Crystal record: SnV2CGe2 (P3m1)

SnV2CGe2 was built from SnSi2CGe2 (P3m1; itself made from SiGe by substitution) by replacing Si by V.

VASP relaxed the cell in rev-vdW-DF2, with PBE PAW potentials (C, V_sv, Ge_d, Sn_d), a 520 eV cutoff, Gaussian smearing of 0.1 eV. A copy was also relaxed with r2SCAN+rVV10 (VASP).

Computing times, on virtual CPUs of a shared server
Method | k-points | One run
rev-vdW-DF2 (VASP) | 11×11×3 | 3.1 min on 8 CPUs
r2SCAN+rVV10 (VASP) | 11×11×3 | 3.7 min on 8 CPUs
One run is the wall time to compute the 6-atom cell from scratch, at fixed geometry with those k-points, plus any analysis of its bands, orbitals and charges, which differs between methods.

A machine-learned potential finds that this structure, once disturbed, distorts and gains at least 229 meV per atom. The density of states is a broadened average over interpolated bands, and can be 20% or more from the value at the Fermi level itself. The formation energy's elemental references include diamond-cubic C.

Property | Method and value
Formation energy (eV/atom) | rev-vdW-DF2 gives 0.376, r2SCAN+rVV10 gives 0.423
Volume per atom (Å³) | rev-vdW-DF2 gives 17.10, r2SCAN+rVV10 gives 16.89
Density of states at E_F (states/eV per atom) | rev-vdW-DF2 gives 0.75, r2SCAN+rVV10 gives 0.67

It has no band gap in rev-vdW-DF2, and the states at the Fermi level are mainly V d.

In rev-vdW-DF2 it is unstable against its elements.

data_SnV2CGe2
_symmetry_space_group_name_H-M 'P3m1'
_symmetry_Int_Tables_number 156
_cell_length_a 3.031
_cell_length_b 3.031
_cell_length_c 12.899
_cell_angle_alpha 90
_cell_angle_beta 90
_cell_angle_gamma 120
loop_
_atom_site_label
_atom_site_fract_x
_atom_site_fract_y
_atom_site_fract_z
C1 0.3333 0.6667 0.3974
V1 0 0 0.9914
V2 0.6667 0.3333 0.3375
Ge1 0.6667 0.3333 0.1428
Ge2 0 0 0.8022
Sn1 0.3333 0.6667 0.5788